Computed properties of Nb5Pt3 (Cmmm)

The starting structure is a calculated one from the Alexandria database (agm005535490).

Method
Structure relaxed by r2SCAN in a DFT program. Relaxed separately: the hybrid HSE06, PBEsol and the machine-learned potential PET-MAD-S 1.6.

Computing times, on virtual CPUs of a shared AMD EPYC server
Method | k-points | One run
r2SCAN | 7×7×8 | 81 s on 1 CPU
PBEsol | 7×7×8 | 49 s on 1 CPU
r2SCAN+SOC | 7×7×8 | 1.8 min on 4 CPUs
HSE03 | 6×6×7 | 55 s on 6 CPUs
HSE06 | 6×6×7 | 60 s on 6 CPUs
PET-MAD-S 1.6 | n/a | under 1 s on 1 CPU
One run is the wall time to compute the 8-atom cell from scratch, at fixed geometry with those k-points, plus any analysis of its bands, orbitals and charges, which differs between methods.

HSE06 tends to make a metal's bands too wide and its moments too large, so a GGA is often nearer to measurement. The density of states is a broadened average over interpolated bands, and can be 20% or more from the value at the Fermi level itself.

Properties
Property | Method and value
Formation energy (eV/atom) | r2SCAN gives −0.511, HSE06 gives −0.562, PBEsol gives −0.474, PET-MAD-S 1.6 gives −0.483
Volume per atom (Å³) | r2SCAN gives 16.81, HSE06 gives 16.62, PBEsol gives 16.45, PET-MAD-S 1.6 gives 16.86
Bulk modulus (GPa) | HSE06 gives 228, PBEsol gives 230, PET-MAD-S 1.6 gives 187
Density of states at E_F (states/eV per atom) | r2SCAN gives 0.72, HSE06 gives 0.58, PBEsol gives 0.74
Highest phonon at Γ (cm⁻¹) | HSE06 gives 243, PBEsol gives 242, PET-MAD-S 1.6 gives 248

It has no band gap in r2SCAN, and the states at the Fermi level are mainly Nb d. It has none in HSE03 or HSE06 either.

Stability
At 0 K, HSE06 finds no imaginary vibration at the zone centre.

Structure
{"space_group": "Cmmm (No. 65)", "abc_angstrom": [7.001, 8.814, 4.358], "angles": [90, 90, 90], "sites": [["Nb", "2a", 0, 0, 0], ["Nb", "4e", 0.25, 0.25, 0], ["Nb", "4j", 0, 0.2831, 0.5], ["Pt", "2b", 0, 0.5, 0], ["Pt", "4h", 0.2249, 0, 0.5]]}